Relaxed structures: Pb4S3Se

One point defect at a time was put into Pb4S3Se: S vacancy (site 2 of 2); Se-on-S antisite (site 2 of 2); Pb vacancy (next to 6 S). The perfect cell has 32 atoms. Its lattice was held, and the atoms relaxed.

Pb4S3Se (R-3m), relaxed in r2SCAN:
{"group": "R-3m", "cell": {"a": 4.26, "c": 41.732}, "sites": [["Pb", "6c", 0, 0, 0.1227], ["Pb", "6c", 0, 0, 0.3743], ["S", "3a", 0, 0, 0], ["S", "6c", 0, 0, 0.2515], ["Se", "3b", 0, 0, 0.5]]}

Pb4S3Se (R-3m), relaxed in r2SCAN+rVV10:
{"group": "R-3m", "cell": {"a": 4.237, "c": 41.501}, "sites": [["Pb", "6c", 0, 0, 0.1258], ["Pb", "6c", 0, 0, 0.3773], ["S", "3b", 0, 0, 0.5], ["S", "6c", 0, 0, 0.2485], ["Se", "3a", 0, 0, 0]]}

A neutral S vacancy (site 2 of 2) in Pb4S3Se (R-3m), 32-atom cell, spin-polarized, relaxed in r2SCAN:
{"group": "R-3m", "cell": {"a": 8.521, "c": 41.732}, "sites": [["Pb", "6c", 0, 0, 0.126], ["Pb", "6c", 0, 0, 0.3774], ["Pb", "18h", 0.0009, 0.5005, 0.3778], ["Pb", "18h", 0.0066, 0.5033, 0.1269], ["S", "6c", 0, 0, 0.2467], ["S", "9d", 0, 0.5, 0.5], ["S", "18h", 0.0017, 0.5008, 0.248], ["Se", "3a", 0, 0, 0], ["Se", "9e", 0, 0.5, 0]]}

A neutral S vacancy (site 2 of 2) in Pb4S3Se (R-3m), 32-atom cell, spin-polarized, relaxed in PBEsol:
{"group": "R-3m", "cell": {"a": 8.417, "c": 41.228}, "sites": [["Pb", "6c", 0, 0, 0.1259], ["Pb", "6c", 0, 0, 0.3775], ["Pb", "18h", 0.0006, 0.5003, 0.3778], ["Pb", "18h", 0.0052, 0.5026, 0.1268], ["S", "6c", 0, 0, 0.2454], ["S", "9d", 0, 0.5, 0.5], ["S", "18h", 0.0011, 0.5005, 0.2481], ["Se", "3a", 0, 0, 0], ["Se", "9e", 0, 0.5, 0]]}

A neutral S vacancy (site 2 of 2) in Pb4S3Se (R-3m), 32-atom cell, spin-polarized, relaxed in r2SCAN+rVV10:
{"group": "R-3m", "cell": {"a": 8.475, "c": 41.501}, "sites": [["Pb", "6c", 0, 0, 0.1226], ["Pb", "6c", 0, 0, 0.374], ["Pb", "18h", 0.0012, 0.5006, 0.8779], ["Pb", "18h", 0.0079, 0.5039, 0.6271], ["S", "6c", 0, 0, 0.2535], ["S", "9e", 0, 0.5, 0], ["S", "18h", 0.0017, 0.5009, 0.748], ["Se", "3b", 0, 0, 0.5], ["Se", "9d", 0, 0.5, 0.5]]}

A neutral Se-on-S antisite (site 2 of 2) in Pb4S3Se (R-3m), 32-atom cell, relaxed in r2SCAN:
{"group": "R-3m", "cell": {"a": 8.521, "c": 41.732}, "sites": [["Pb", "6c", 0, 0, 0.1258], ["Pb", "6c", 0, 0, 0.3774], ["Pb", "18h", 0.0009, 0.5005, 0.623], ["Pb", "18h", 0.005, 0.5025, 0.875], ["S", "6c", 0, 0, 0.2497], ["S", "9d", 0, 0.5, 0.5], ["S", "18h", 0.0002, 0.5001, 0.7514], ["Se", "3a", 0, 0, 0], ["Se", "3b", 0, 0, 0.5], ["Se", "9e", 0, 0.5, 0]]}

A neutral Se-on-S antisite (site 2 of 2) in Pb4S3Se (R-3m), 32-atom cell, relaxed in PBEsol:
{"group": "R-3m", "cell": {"a": 8.417, "c": 41.228}, "sites": [["Pb", "6c", 0, 0, 0.1258], ["Pb", "6c", 0, 0, 0.3775], ["Pb", "18h", 0.0011, 0.5005, 0.6229], ["Pb", "18h", 0.0053, 0.5027, 0.875], ["S", "6c", 0, 0, 0.2498], ["S", "9d", 0, 0.5, 0.5], ["S", "18h", 0.0002, 0.5001, 0.7515], ["Se", "3a", 0, 0, 0], ["Se", "3b", 0, 0, 0.5], ["Se", "9e", 0, 0.5, 0]]}

A neutral Se-on-S antisite (site 2 of 2) in Pb4S3Se (R-3m), 32-atom cell, relaxed in r2SCAN+rVV10:
{"group": "R-3m", "cell": {"a": 8.475, "c": 41.501}, "sites": [["Pb", "6c", 0, 0, 0.1226], ["Pb", "6c", 0, 0, 0.3742], ["Pb", "18h", 0.001, 0.5005, 0.1229], ["Pb", "18h", 0.0051, 0.5026, 0.375], ["S", "6c", 0, 0, 0.2502], ["S", "9e", 0, 0.5, 0], ["S", "18h", 0.0002, 0.5001, 0.2514], ["Se", "3a", 0, 0, 0], ["Se", "3b", 0, 0, 0.5], ["Se", "9d", 0, 0.5, 0.5]]}

A neutral Pb vacancy (next to 6 S) in Pb4S3Se (R-3m), 32-atom cell, relaxed in r2SCAN:
{"group": "R3m", "cell": {"a": 8.521, "c": 41.732}, "sites": [["Pb", "3a", 0, 0, 0.2471], ["Pb", "3a", 0, 0, 0.4917], ["Pb", "3a", 0, 0, 0.7425], ["Pb", "9b", 0.0003, 0.5002, 0.4922], ["Pb", "9b", 0.0005, 0.5002, 0.9953], ["Pb", "9b", 0.0058, 0.5029, 0.7422], ["Pb", "9b", 0.1687, 0.3374, 0.5816], ["S", "3a", 0, 0, 0.1172], ["S", "3a", 0, 0, 0.3688], ["S", "3a", 0, 0, 0.6209], ["S", "9b", 0.0123, 0.5061, 0.1196], ["S", "9b", 0.0159, 0.508, 0.3715], ["S", "9b", 0.1767, 0.3535, 0.9519], ["Se", "3a", 0, 0, 0.8694], ["Se", "9b", 0.1696, 0.3391, 0.2021]]}

A neutral Pb vacancy (next to 6 S) in Pb4S3Se (R-3m), 32-atom cell, relaxed in PBEsol:
{"group": "R3m", "cell": {"a": 8.417, "c": 41.228}, "sites": [["Pb", "3a", 0, 0, 0.2472], ["Pb", "3a", 0, 0, 0.4917], ["Pb", "3a", 0, 0, 0.743], ["Pb", "9b", 0.005, 0.5025, 0.7422], ["Pb", "9b", 0.1667, 0.3334, 0.3287], ["Pb", "9b", 0.1668, 0.3335, 0.8255], ["Pb", "9b", 0.1689, 0.3379, 0.5817], ["S", "3a", 0, 0, 0.1174], ["S", "3a", 0, 0, 0.3691], ["S", "3a", 0, 0, 0.621], ["S", "9b", 0.0081, 0.504, 0.1188], ["S", "9b", 0.014, 0.507, 0.371], ["S", "9b", 0.1747, 0.3494, 0.9526], ["Se", "3a", 0, 0, 0.8695], ["Se", "9b", 0.1694, 0.3389, 0.2023]]}

A neutral Pb vacancy (next to 6 S) in Pb4S3Se (R-3m), 32-atom cell, relaxed in r2SCAN+rVV10:
{"group": "R3m", "cell": {"a": 8.475, "c": 41.501}, "sites": [["Pb", "3a", 0, 0, 0.2575], ["Pb", "3a", 0, 0, 0.5083], ["Pb", "3a", 0, 0, 0.7529], ["Pb", "9b", 0.0047, 0.5024, 0.7516], ["Pb", "9b", 0.1667, 0.3334, 0.8411], ["Pb", "9b", 0.1668, 0.3335, 0.338], ["Pb", "9b", 0.1695, 0.339, 0.5912], ["S", "3a", 0, 0, 0.379], ["S", "3a", 0, 0, 0.6311], ["S", "3a", 0, 0, 0.8827], ["S", "9b", 0.0172, 0.5086, 0.3809], ["S", "9b", 0.172, 0.3439, 0.2141], ["S", "9b", 0.1734, 0.3468, 0.9623], ["Se", "3a", 0, 0, 0.1306], ["Se", "9b", 0.0056, 0.5028, 0.1311]]}
